Trigonal Ag5Sn from first principles

This crystal was built from Au5Sn (R32) by replacing Au by Ag.

How was it computed?
Our DFT code relaxed the cell in r2SCAN, with our DFT code's soft PAW datasets, plane waves to 500 eV, Gaussian smearing of 0.1 eV. A copy was also relaxed with PBEsol (our DFT code) and the machine-learned potential MACE-MPA-0.

Computing times, on virtual CPUs of a shared Intel Xeon server
Method | k-points | One run
r2SCAN (our DFT code) | 9×9×9 | 2.1 min on 1 CPU
PBEsol (our DFT code) | 9×9×9 | 98 s on 1 CPU
mBEEF (VASP) | 9×9×9 | not given
r2SCAN (our DFT code, second run) | 9×9×9 | 3.9 min on 1 CPU
HSE12 (our DFT code) | 7×7×7 | 2 min on 6 CPUs
HSE06 (our DFT code) | 7×7×7 | 1.7 min on 6 CPUs
MACE-MPA-0 | n/a | under 1 s on 1 CPU
One run is the wall time to compute the 6-atom cell from scratch, at fixed geometry with those k-points, plus any analysis of its bands, orbitals and charges, which differs between methods.

The density of states is a broadened average over interpolated bands, and can be 20% or more from the value at the Fermi level itself.

Where are the atoms?
The crystal is trigonal (R32). Its primitive cell in JSON:
{"lattice_angstrom": [[2.5587, 1.4773, 4.8231], [-2.5587, 1.4773, 4.8231], [0.0, -2.9545, 4.8231]], "species": ["Sn", "Ag", "Ag", "Ag", "Ag", "Ag"], "fractional": [[0.5, 0.5, 0.5], [0.1666, 0.1666, 0.1666], [0.8334, 0.8334, 0.8334], [0.6688, 0.3312, 0.0], [0.0, 0.6688, 0.3312], [0.3312, 0.0, 0.6688]]}

What does the calculation predict?
Property | r2SCAN | PBEsol | MACE-MPA-0
Formation energy (eV/atom) | 0.013 | −0.038 | −0.013
Volume per atom (Å³) | 18.23 | 17.58 | 18.96
Bulk modulus (GPa) | n/a | 108 | 64
Density of states at E_F (states/eV per atom) | 0.27 | 0.27 | n/a
Highest phonon at Γ (cm⁻¹) | 156 | 166 | 133

It has no band gap in r2SCAN. It has none in HSE12 or HSE06 either.

What is known of its stability?
At 0 K, r2SCAN finds no imaginary vibration at the zone centre.